Relaxed structures: Ga2Al2GeO8

One point defect at a time was put into Ga2Al2GeO8: O vacancy (next to 1 Al and 2 Ga); O vacancy (next to 2 Al and 1 Ge); O interstitial. The perfect cell has 39 atoms. Its lattice was held, and the atoms relaxed.

A neutral O vacancy (next to 1 Al and 2 Ga) in Ga2Al2GeO8 (C2/m), 39-atom cell, relaxed in r2SCAN:
38
Lattice="-5.9583 -4.4145 0.0238 5.9583 -4.4145 -0.0238 0.6558 4.4145 7.5958" pbc="T T T"
O -1.142 -7.357 0.518
O -1.154 -4.412 0.526
O -1.154 -1.474 0.526
O 0.712 -5.892 1.692
O 0.736 -2.943 1.693
O 0.712 0.006 1.692
Ga 3.977 -2.943 2.126
Ga -1.973 -4.403 2.166
Ga -1.973 -1.483 2.166
O 2.951 -4.425 2.318
O 2.951 -1.461 2.318
O -3.023 -2.943 2.428
Al 1.154 -4.432 2.75
Al -4.863 -2.943 2.815
Al 1.154 -1.454 2.75
O -0.695 -4.364 3.544
O 5.227 -2.943 3.514
O -0.695 -1.522 3.544
O 1.429 -2.943 4.063
O -4.644 -1.464 4.103
O 1.314 -0.008 4.079
Al -0.262 -2.943 4.783
Al 5.466 -1.455 4.828
Al -0.492 -0.016 4.852
O 3.639 -1.374 5.228
O -2.319 -0.097 5.252
Ga -3.258 -1.706 5.445
Ga 2.7 0.234 5.421
Ga 2.726 -2.943 5.455
O -0.138 -4.37 5.914
O -0.138 -1.516 5.914
O -0.147 1.471 5.921
O 1.758 -0.008 7.045
O 1.758 2.951 7.045
O 1.799 -2.943 7.054
Ge 0.66 -4.414 7.588
Ge 0.66 -1.471 7.588
Ge 0.648 1.471 7.593

A neutral O vacancy (next to 1 Al and 2 Ga) in Ga2Al2GeO8 (C2/m), 39-atom cell, relaxed in PBEsol:
38
Lattice="-5.9665 -4.4287 0.0163 5.9665 -4.4287 -0.0163 0.6663 4.4287 7.6191" pbc="T T T"
O -1.149 -7.381 0.514
O -1.16 -4.426 0.521
O -1.16 -1.479 0.521
O 0.714 -5.911 1.702
O 0.738 -2.952 1.704
O 0.714 0.006 1.702
Ga 3.993 -2.952 2.143
Ga -1.966 -4.418 2.175
Ga -1.966 -1.487 2.175
O 2.961 -4.439 2.326
O 2.961 -1.466 2.326
O -3.019 -2.952 2.437
Al 1.158 -4.445 2.76
Al -4.866 -2.952 2.817
Al 1.158 -1.46 2.76
O 5.241 -2.952 3.539
O -0.691 -4.38 3.56
O -0.691 -1.525 3.56
O 1.434 -2.952 4.07
O -4.645 -1.468 4.104
O 1.321 -0.008 4.088
Al -0.265 -2.952 4.801
Al 5.48 -1.461 4.85
Al -0.486 -0.015 4.867
O 3.648 -1.379 5.246
O -2.319 -0.097 5.262
Ga -3.258 -1.711 5.448
Ga 2.708 0.235 5.431
Ga 2.73 -2.952 5.467
O -0.136 -4.386 5.931
O -0.136 -1.519 5.931
O -0.141 1.476 5.936
O 1.815 -2.952 7.079
O 1.778 -0.006 7.069
O 1.778 2.958 7.069
Ge 0.67 -1.476 7.611
Ge -5.296 0 7.628
Ge 0.661 1.476 7.616

A neutral O vacancy (next to 2 Al and 1 Ge) in Ga2Al2GeO8 (C2/m), 39-atom cell, relaxed in r2SCAN:
38
Lattice="-5.9583 -4.4145 0.0238 5.9583 -4.4145 -0.0238 0.6558 4.4145 7.5958" pbc="T T T"
Ge 0.102 0 0.193
O -1.226 -7.22 0.48
O -1.144 -4.414 0.529
O -1.226 -1.609 0.48
O 0.729 -5.87 1.7
O 0.729 -2.958 1.7
Ga 3.951 -2.918 2.088
Ga -2.007 -1.497 2.112
Ga -1.965 -4.414 2.182
O 2.946 -4.414 2.335
O 2.889 -1.442 2.327
O -3.069 -2.972 2.351
Al 1.132 -4.414 2.762
Al 1.129 -1.584 2.843
Al -4.829 -2.831 2.867
O 5.278 -2.965 3.429
O -0.68 -1.45 3.453
O -0.677 -4.414 3.557
O 1.329 0 3.947
O 1.356 -2.958 4.101
O -4.602 -1.456 4.125
Al -0.501 0 4.78
Al -0.45 -2.982 4.91
Al 5.508 -1.433 4.886
O -2.283 -2.963 5.202
O 3.676 -1.452 5.179
O -2.294 0 5.243
Ga 2.605 0 5.401
Ga 2.657 -2.931 5.472
Ga -3.301 -1.484 5.495
O -0.066 -1.449 5.855
O -0.066 1.449 5.855
O 0.003 -4.414 5.998
O 1.783 0 7.044
O 1.851 -2.831 7.089
O 1.851 2.831 7.089
Ge 0.639 -1.463 7.582
Ge 0.639 1.463 7.582

A neutral O vacancy (next to 2 Al and 1 Ge) in Ga2Al2GeO8 (C2/m), 39-atom cell, relaxed in PBEsol:
38
Lattice="-5.9665 -4.4287 0.0163 5.9665 -4.4287 -0.0163 0.6663 4.4287 7.6191" pbc="T T T"
Ge 0.093 0 0.194
O -1.231 -7.25 0.475
O -1.15 -4.429 0.524
O -1.231 -1.607 0.475
O 0.73 -5.89 1.71
O 0.73 -2.967 1.71
Ga 3.965 -2.927 2.105
Ga -2.001 -1.502 2.121
Ga -1.957 -4.429 2.19
O 2.957 -4.429 2.345
O -3.067 -2.983 2.349
O 2.899 -1.446 2.333
Al 1.138 -4.429 2.774
Al -4.832 -2.843 2.866
Al 1.135 -1.586 2.85
O 5.29 -2.974 3.454
O -0.677 -1.455 3.47
O -0.672 -4.429 3.572
O 1.334 0 3.955
O 1.363 -2.969 4.109
O -4.604 -1.459 4.125
Al -0.497 0 4.796
Al -0.445 -2.991 4.922
Al 5.522 -1.438 4.905
O -2.283 -2.971 5.211
O 3.683 -1.458 5.195
O -2.295 0 5.261
Ga 2.61 0 5.414
Ga 2.659 -2.94 5.489
Ga -3.308 -1.489 5.506
O -0.055 -1.454 5.87
O -0.055 1.454 5.87
O 0.013 -4.429 6.009
O 1.87 -2.844 7.123
O 1.803 0 7.072
O 1.87 2.844 7.123
Ge 0.652 -1.468 7.605
Ge 0.652 1.468 7.605

A neutral O interstitial in Ga2Al2GeO8 (C2/m), 39-atom cell, relaxed in r2SCAN:
40
Lattice="-5.9583 -4.4145 0.0238 5.9583 -4.4145 -0.0238 0.6558 4.4145 7.5958" pbc="T T T"
Ge -0.007 -8.799 0.032
Ge 0.074 -5.851 0.038
Ge 0.04 -2.916 0.051
O -1.116 -4.396 0.526
O -1.109 -7.314 0.557
O -1.133 -1.44 0.552
O 0.816 -5.88 1.678
O 0.734 0.014 1.728
O 0.698 -2.937 1.753
Ga -2.214 -4.354 1.958
Ga 4.052 -2.885 2.193
O -3.109 -2.821 2.15
Ga -1.942 -1.437 2.208
O 2.915 -1.477 2.344
O 3.003 -4.353 2.379
Al 1.22 -4.422 2.75
Al -4.81 -2.923 2.811
Al 1.106 -1.457 2.818
O -0.531 -4.911 3.341
O 5.326 -2.974 3.554
O -0.685 -1.361 3.596
O -1.393 -3.803 3.655
O 1.288 -2.955 4.1
O -4.499 -1.503 4.127
O 1.433 0.032 4.103
Al 5.538 -1.519 4.886
Al -0.434 0.042 4.875
Al -0.508 -2.828 4.981
O 3.702 -1.455 5.261
O -2.26 0.068 5.315
Ga 2.618 -2.897 5.431
Ga -3.312 -1.387 5.546
Ga 2.725 0.069 5.469
O -2.253 -2.823 5.636
O -0.069 -4.397 5.895
O 0.002 -1.398 5.955
O -0.014 1.484 5.961
O 1.805 -2.938 7.08
O 1.846 0.037 7.119
O 1.794 3.006 7.146

A neutral O interstitial in Ga2Al2GeO8 (C2/m), 39-atom cell, relaxed in PBEsol:
40
Lattice="-5.9665 -4.4287 0.0163 5.9665 -4.4287 -0.0163 0.6663 4.4287 7.6191" pbc="T T T"
Ge -0.007 -8.827 0.032
Ge 0.077 -5.869 0.039
Ge 0.043 -2.925 0.05
O -1.121 -4.41 0.517
O -1.139 -1.446 0.547
O -1.116 -7.335 0.552
O 0.82 -5.899 1.69
O 0.734 0.014 1.739
O 0.696 -2.946 1.764
Ga -2.207 -4.371 1.966
O -3.108 -2.831 2.142
Ga 4.067 -2.895 2.209
Ga -1.934 -1.444 2.216
O 3.015 -4.369 2.39
O 2.922 -1.484 2.352
Al 1.225 -4.434 2.761
Al -4.813 -2.934 2.813
Al 1.11 -1.462 2.827
O -0.54 -4.928 3.342
O 5.339 -2.982 3.577
O -0.681 -1.369 3.614
O -1.405 -3.822 3.687
O 1.292 -2.967 4.107
O -4.505 -1.504 4.127
O 1.438 0.033 4.11
Al 5.553 -1.523 4.906
Al -0.427 0.043 4.891
Al -0.501 -2.837 4.998
O 3.711 -1.462 5.284
O -2.258 0.069 5.327
Ga 2.622 -2.907 5.446
Ga 2.735 0.071 5.48
Ga -3.316 -1.391 5.552
O -2.25 -2.829 5.661
O -0.06 -4.412 5.908
O 0.016 -1.401 5.968
O -0.002 1.489 5.974
O 1.823 -2.948 7.108
O 1.867 0.038 7.146
O 1.813 3.018 7.174
